Computed properties of La10Ge3Si3 (P-62m)

La10Ge3Si3 was modelled from Y10Ge3Si3 (P-62m) by replacing Y by La.

PBE: plane-wave DFT (Quantum ESPRESSO), gave the structure
MACE-MPA-0: machine-learned potential, relaxed for itself
r2SCAN: meta-GGA DFT (VASP), at the PBE geometry

Computing times, on virtual CPUs of a shared server
Method | k-points | One run
PBE (Quantum ESPRESSO) | 4×4×5 | 4.5 min on 8 CPUs
r2SCAN (VASP) | 4×4×5 | not given
MACE-MPA-0 | n/a | under 1 s on 1 CPU
One run is the wall time to compute the 16-atom cell from scratch, at fixed geometry with those k-points, plus any analysis of its bands, orbitals and charges, which differs between methods.

A machine-learned potential finds that this structure, once disturbed, distorts and gains at least 19 meV per atom. The density of states is a broadened average over interpolated bands, and can be 20% or more from the value at the Fermi level itself.

data_La10Ge3Si3
_symmetry_space_group_name_H-M 'P-62m'
_symmetry_Int_Tables_number 189
_cell_length_a 8.997
_cell_length_b 8.997
_cell_length_c 6.902
_cell_angle_alpha 90
_cell_angle_beta 90
_cell_angle_gamma 120
loop_
_atom_site_label
_atom_site_fract_x
_atom_site_fract_y
_atom_site_fract_z
Si1 0 0.607 0.5
Ge1 0 0.3912 0
La1 0.3333 0.6667 0.2591
La2 0 0.7479 0
La3 0 0.2459 0.5

At 0 K, MACE-MPA-0 finds it unstable, with imaginary vibration at the zone centre (down to 54i cm⁻¹).

Property | Method and value
Formation energy (eV/atom) | PBE gives −0.624, MACE-MPA-0 gives −0.643
Volume per atom (Å³) | PBE gives 30.23, MACE-MPA-0 gives 29.33
Density of states within 0.4 eV of E_F (states/eV per atom) | PBE gives 0.98, r2SCAN gives 0.85

It has no band gap in PBE, and the states at the Fermi level are mainly La d. PBE in the program GPAW has no result, as it didn't converge within the allowed steps.